Ni3Pd3Sb2 (I-4m2)

Ni3Pd3Sb2 was built from Pt3Pd3Sb2 (I-4m2; itself made from Pt3Sb by substitution) by replacing Pt by Ni.

GPAW relaxed the cell in PBEsol, with GPAW's PBE PAW data sets, plane waves to 600 eV, Gaussian smearing of 0.1 eV. A copy was also relaxed with the machine-learned potential MACE-MPA-0.

Computing times, on virtual CPUs of a shared server
Method | k-points | One run
PBEsol (GPAW) | 9×9×9 | 8.8 min on 8 CPUs
revTPSS (VASP) | 9×9×9 | not given
MACE-MPA-0 | n/a | under 1 s on 1 CPU
One run is the wall time to compute the 8-atom cell from scratch, at fixed geometry with those k-points, plus any analysis of its bands, orbitals and charges, which differs between methods.

The density of states is a broadened average over interpolated bands, and can be 20% or more from the value at the Fermi level itself. The orbitals' densities at the program's own Fermi level add up to more than the PBEsol density of states. Two such values in three are over 10% too low, and some by half. The properties listed below are for a state with no moment on Ni.

The crystal is tetragonal (I-4m2). Its primitive cell in JSON:
{"lattice_angstrom": [[0.0, -3.8602, 0.0], [-3.8602, 0.0, 0.0], [1.9301, -1.9301, -7.6693]], "species": ["Pd", "Pd", "Pd", "Sb", "Sb", "Ni", "Ni", "Ni"], "fractional": [[0.75, 0.75, 0.5], [0.6143, 0.3857, 0.7714], [0.3857, 0.6143, 0.2286], [0.8733, 0.1267, 0.2534], [0.1267, 0.8733, 0.7466], [0.9999, 0.5001, 0.0002], [0.5001, 0.9999, 0.9998], [0.25, 0.25, 0.5]]}

Method | Formation energy (eV/atom) | Volume per atom (Å³) | Bulk modulus (GPa) | Density of states at E_F (states/eV per atom)
PBEsol | −0.253 | 14.29 | n/a | 0.53
MACE-MPA-0 | −0.238 | 14.86 | 141 | n/a

It has no band gap in PBEsol, and the states at the Fermi level are mainly Ni d.

At 0 K, MACE-MPA-0 finds no imaginary vibration in a supercell of 32 atoms.